Relaxed structures: Ti2NbVSi4

In Ti2NbVSi4, every Nb atom was replaced by Mo or Ta. Each began in the structure of Ti2NbVSi4, and the atoms and the lattice relaxed within its symmetry.

Ti2TaVSi4 (Pmm2), unstable to distortion according to a learned potential, relaxed in PBE (VASP):
{"group": "Pmm2", "cell": {"a": 3.494, "b": 7.561, "c": 4.433}, "sites": [["Si", "2g", 0, 0.2456, 0.5557], ["Si", "2h", 0.5, 0.2535, 0.0819], ["Ta", "1a", 0, 0, 0.0242], ["Ti", "1b", 0, 0.5, 0.0378], ["Ti", "1d", 0.5, 0.5, 0.5441], ["V", "1c", 0.5, 0, 0.5248]]}
